Relaxed structures: BeCd2ZnSe4

In BeCd2ZnSe4, a fraction x of the Zn atoms was replaced by Hg. Every composition used one cell of 16 atoms with 2 of these sites, and the atoms and the lattice relaxed.

BeCd2HgSe4 (Pm), relaxed in PBE (VASP):
{"group": "Pm", "cell": {"a": 6.915, "b": 4.169, "c": 7.335, "beta": 90.04}, "sites": [["Be", "1a", 0.0017, 0, 0.1625], ["Cd", "1a", 0.4997, 0, 0.8515], ["Cd", "1b", 0.5089, 0.5, 0.3195], ["Hg", "1b", 0.9978, 0.5, 0.6589], ["Se", "1a", 0.3263, 0, 0.1726], ["Se", "1a", 0.8849, 0, 0.8763], ["Se", "1b", 0.3878, 0.5, 0.6611], ["Se", "1b", 0.8964, 0.5, 0.2975]]}
